Relaxed structures: Sn4Se5S3

Sheets with different numbers of (001) layers were taken from layered Sn4Se5S3, stacked as in the bulk. Indices refer to the conventional cell of the ordered crystal (Cm). On the hexagonal axes of the simpler crystal in which S and Se aren't told apart, (001) is of the type {0001}. Each sheet stands free in vacuum, and its atoms and in-plane lattice relaxed.

A sheet of Sn4Se5S3 (Cm), 1 layer, relaxed in PBE+D3(BJ) (VASP):
12
Lattice="7.5296 0.0003 0 -3.7584 6.5245 0 0 0 16.232" pbc="T T F"
Se 0.008 2.177 6.496
Se 3.76 2.179 6.506
Se 1.889 5.431 6.496
S -1.88 5.439 6.676
Sn -0.001 0 8.116
Sn -1.87 3.269 8.118
Sn 1.875 3.268 8.123
Sn 0.006 6.513 8.118
S 5.652 1.085 9.561
S 0.01 4.347 9.572
Se 1.881 1.09 9.744
Se 3.766 4.351 9.744

A sheet of Sn4Se5S3 (Cm), 2 layers, relaxed in PBE+D3(BJ) (VASP):
24
Lattice="7.5407 0.0002 0 -3.7641 6.5341 0 0 0 22.1799" pbc="T T F"
Se 0.009 2.188 6.491
Se 3.757 2.187 6.502
Se 1.885 5.435 6.491
S -1.883 5.447 6.662
Sn 7.536 0.003 8.097
Sn -1.875 3.276 8.106
Sn 1.875 3.275 8.129
Sn 0.002 6.524 8.106
S 5.656 1.09 9.547
S 0 4.359 9.565
Se 1.878 1.081 9.73
Se 3.778 4.367 9.73
Se -0.025 2.2 12.453
Se 3.753 2.189 12.472
Se 1.858 5.457 12.453
S -1.901 5.457 12.635
Sn 3.746 0 14.086
Sn 7.515 0.015 14.062
Sn -1.894 3.288 14.086
Sn 1.853 3.287 14.07
S 5.643 1.097 15.52
S -0.011 4.365 15.531
Se 1.854 1.108 15.693
Se 3.742 4.375 15.693
